Relaxed structures: In2SeS

In In2SeS, every In atom was replaced by Al or Ga. Each began in the structure of In2SeS, and the atoms and the lattice relaxed within its symmetry.

In2SeS (P-3m1), relaxed in rev-vdW-DF2 (Quantum ESPRESSO):
{"group": "P-3m1", "cell": {"a": 3.973, "c": 16.604}, "sites": [["In", "2d", "1/3", "2/3", 0.6736], ["In", "2d", "1/3", "2/3", 0.8424], ["S", "2d", "1/3", "2/3", 0.089], ["Se", "2d", "1/3", "2/3", 0.4065]]}

In2SeS (P-3m1), relaxed in LDA (GPAW):
{"group": "P-3m1", "cell": {"a": 3.882, "c": 16.103}, "sites": [["In", "2d", "1/3", "2/3", 0.6729], ["In", "2d", "1/3", "2/3", 0.8427], ["S", "2d", "1/3", "2/3", 0.0871], ["Se", "2d", "1/3", "2/3", 0.4087]]}

Al2SeS (P-3m1), relaxed in r2SCAN+D3(BJ) (VASP):
{"group": "P-3m1", "cell": {"a": 3.646, "c": 16.127}, "sites": [["Al", "2d", "1/3", "2/3", 0.6782], ["Al", "2d", "1/3", "2/3", 0.8379], ["S", "2d", "1/3", "2/3", 0.1002], ["Se", "2d", "1/3", "2/3", 0.3953]]}

Al2SeS (P-3m1), relaxed in rev-vdW-DF2 (Quantum ESPRESSO):
{"group": "P-3m1", "cell": {"a": 3.67, "c": 16.14}, "sites": [["Al", "2d", "1/3", "2/3", 0.6783], ["Al", "2d", "1/3", "2/3", 0.8382], ["S", "2d", "1/3", "2/3", 0.0985], ["Se", "2d", "1/3", "2/3", 0.3967]]}

Al2SeS (P-3m1), relaxed in LDA (GPAW):
{"group": "P-3m1", "cell": {"a": 3.609, "c": 15.874}, "sites": [["Al", "2d", "1/3", "2/3", 0.6773], ["Al", "2d", "1/3", "2/3", 0.8388], ["S", "2d", "1/3", "2/3", 0.0967], ["Se", "2d", "1/3", "2/3", 0.3989]]}

Ga2SeS (P-3m1), relaxed in r2SCAN+D3(BJ) (VASP):
{"group": "P-3m1", "cell": {"a": 3.665, "c": 15.786}, "sites": [["Ga", "2d", "1/3", "2/3", 0.68], ["Ga", "2d", "1/3", "2/3", 0.834], ["S", "2d", "1/3", "2/3", 0.1008], ["Se", "2d", "1/3", "2/3", 0.3958]]}

Ga2SeS (P-3m1), relaxed in rev-vdW-DF2 (Quantum ESPRESSO):
{"group": "P-3m1", "cell": {"a": 3.696, "c": 15.796}, "sites": [["Ga", "2d", "1/3", "2/3", 0.6801], ["Ga", "2d", "1/3", "2/3", 0.835], ["S", "2d", "1/3", "2/3", 0.0985], ["Se", "2d", "1/3", "2/3", 0.3971]]}

Ga2SeS (P-3m1), relaxed in LDA (GPAW):
{"group": "P-3m1", "cell": {"a": 3.64, "c": 15.495}, "sites": [["Ga", "2d", "1/3", "2/3", 0.6795], ["Ga", "2d", "1/3", "2/3", 0.8354], ["S", "2d", "1/3", "2/3", 0.0969], ["Se", "2d", "1/3", "2/3", 0.3988]]}
